Relaxed structures: Sc4InN5

In Sc4InN5, one In atom in 4 was replaced by Al or Sn. All runs used one cell of 40 atoms, in which the atoms and the lattice relaxed.

Al substituting for In in Sc4InN5 (I4/m), 1 in 4, relaxed in r2SCAN (VASP):
{"group": "I4/m", "cell": {"a": 10.101, "c": 9.026}, "sites": [["Al", "2a", 0, 0, 0], ["In", "2b", 0, 0, 0.5], ["In", "4d", 0, 0.5, 0.25], ["N", "4c", 0, 0.5, 0], ["N", "4e", 0, 0, 0.2315], ["N", "8h", 0.0965, 0.8026, 0], ["N", "8h", 0.1005, 0.7949, 0.5], ["N", "16i", 0.1023, 0.2934, 0.2511], ["Sc", "8h", 0.1001, 0.2976, 0], ["Sc", "8h", 0.1002, 0.3, 0.5], ["Sc", "16i", 0.0992, 0.8015, 0.2475]]}

Al substituting for In in Sc4InN5 (I4/m), 1 in 4, relaxed in PBEsol (Quantum ESPRESSO):
{"group": "I4/m", "cell": {"a": 10.017, "c": 8.945}, "sites": [["Al", "2a", 0, 0, 0], ["In", "2b", 0, 0, 0.5], ["In", "4d", 0, 0.5, 0.25], ["N", "4c", 0, 0.5, 0], ["N", "4e", 0, 0, 0.2322], ["N", "8h", 0.0968, 0.8013, 0], ["N", "8h", 0.1007, 0.7935, 0.5], ["N", "16i", 0.1026, 0.2924, 0.2511], ["Sc", "8h", 0.1001, 0.2978, 0], ["Sc", "8h", 0.1005, 0.3002, 0.5], ["Sc", "16i", 0.0992, 0.8014, 0.2479]]}

Sn substituting for In in Sc4InN5 (I4/m), 1 in 4, relaxed in r2SCAN (VASP):
{"group": "I4/m", "cell": {"a": 10.142, "c": 9.077}, "sites": [["In", "2b", 0, 0, 0.5], ["In", "4d", 0, 0.5, 0.25], ["N", "4c", 0, 0.5, 0], ["N", "4e", 0, 0, 0.2425], ["N", "8h", 0.0987, 0.7997, 0], ["N", "8h", 0.1008, 0.7952, 0.5], ["N", "16i", 0.1025, 0.2945, 0.2506], ["Sc", "8h", 0.1002, 0.3003, 0], ["Sc", "8h", 0.1002, 0.2992, 0.5], ["Sc", "16i", 0.1003, 0.7983, 0.2507], ["Sn", "2a", 0, 0, 0]]}

Sn substituting for In in Sc4InN5 (I4/m), 1 in 4, relaxed in PBEsol (Quantum ESPRESSO):
{"group": "I4/m", "cell": {"a": 10.057, "c": 8.996}, "sites": [["In", "2b", 0, 0, 0.5], ["In", "4d", 0, 0.5, 0.25], ["N", "4c", 0, 0.5, 0], ["N", "4e", 0, 0, 0.2433], ["N", "8h", 0.0992, 0.7983, 0], ["N", "8h", 0.101, 0.7942, 0.5], ["N", "16i", 0.1027, 0.2936, 0.2506], ["Sc", "8h", 0.1002, 0.3003, 0], ["Sc", "8h", 0.1003, 0.2992, 0.5], ["Sc", "16i", 0.1003, 0.7982, 0.2508], ["Sn", "2a", 0, 0, 0]]}
